Relaxed structures: SnSe2

In SnSe2, one Sn atom in 9 was replaced by Li, Ti or W. All runs used one cell of 27 atoms, in which the atoms and the lattice relaxed.

Li substituting for Sn in SnSe2 (P-3m1), 1 in 9, relaxed in r2SCAN+rVV10 (VASP):
{"group": "R-3m", "cell": {"a": 11.6, "c": 17.267}, "sites": [["Li", "3a", 0, 0, 0], ["Se", "18h", 0.1101, 0.555, 0.089], ["Se", "18h", 0.1101, 0.5551, 0.7557], ["Se", "18h", 0.1108, 0.2215, 0.758], ["Sn", "6c", 0, 0, 0.3325], ["Sn", "18f", 0, 0.3289, 0]]}

Li substituting for Sn in SnSe2 (P-3m1), 1 in 9, relaxed in rev-vdW-DF2 (VASP):
{"group": "R-3m", "cell": {"a": 11.833, "c": 16.353}, "sites": [["Li", "3a", 0, 0, 0], ["Se", "18h", 0.11, 0.2199, 0.0933], ["Se", "18h", 0.1104, 0.5552, 0.0949], ["Se", "18h", 0.1108, 0.2215, 0.7643], ["Sn", "6c", 0, 0, 0.333], ["Sn", "18f", 0, 0.3287, 0]]}

Ti substituting for Sn in SnSe2 (P-3m1), 1 in 9, relaxed in r2SCAN+rVV10 (VASP):
{"group": "R-3m", "cell": {"a": 11.428, "c": 18.68}, "sites": [["Se", "18h", 0.1063, 0.2125, 0.0827], ["Se", "18h", 0.1097, 0.5549, 0.0852], ["Se", "18h", 0.1109, 0.5555, 0.4174], ["Sn", "6c", 0, 0, 0.3356], ["Sn", "18f", 0, 0.3316, 0], ["Ti", "3a", 0, 0, 0]]}

Ti substituting for Sn in SnSe2 (P-3m1), 1 in 9, relaxed in rev-vdW-DF2 (VASP):
{"group": "R-3m", "cell": {"a": 11.523, "c": 18.204}, "sites": [["Se", "18h", 0.105, 0.21, 0.0857], ["Se", "18h", 0.109, 0.5545, 0.089], ["Se", "18h", 0.111, 0.2221, 0.7539], ["Sn", "6c", 0, 0, 0.3368], ["Sn", "18f", 0, 0.3314, 0], ["Ti", "3a", 0, 0, 0]]}

W substituting for Sn in SnSe2 (P-3m1), 1 in 9, relaxed in r2SCAN+rVV10 (VASP):
{"group": "R-3m", "cell": {"a": 11.495, "c": 18.472}, "sites": [["Se", "18h", 0.1034, 0.2069, 0.0809], ["Se", "18h", 0.1099, 0.555, 0.0865], ["Se", "18h", 0.1101, 0.2202, 0.7517], ["Sn", "6c", 0, 0, 0.3358], ["Sn", "18f", 0, 0.3345, 0], ["W", "3a", 0, 0, 0]]}

W substituting for Sn in SnSe2 (P-3m1), 1 in 9, relaxed in rev-vdW-DF2 (VASP):
{"group": "R-3m", "cell": {"a": 11.609, "c": 17.92}, "sites": [["Se", "18h", 0.1021, 0.2043, 0.0841], ["Se", "18h", 0.1095, 0.5548, 0.0904], ["Se", "18h", 0.11, 0.2199, 0.7556], ["Sn", "6c", 0, 0, 0.3366], ["Sn", "18f", 0, 0.3346, 0], ["W", "3a", 0, 0, 0]]}

W substituting for Sn in SnSe2 (P-3m1), 1 in 9, relaxed in LDA (GPAW) (doubtful: it relaxed to a cell whose proportions differ from the given one's by over 8%):
{"group": "R-3m", "cell": {"a": 11.484, "c": 16.861}, "sites": [["Se", "18h", 0.1021, 0.2041, 0.0868], ["Se", "18h", 0.1102, 0.5551, 0.0932], ["Se", "18h", 0.1102, 0.2204, 0.76], ["Sn", "6c", 0, 0, 0.3349], ["Sn", "18f", 0, 0.3349, 0], ["W", "3a", 0, 0, 0]]}
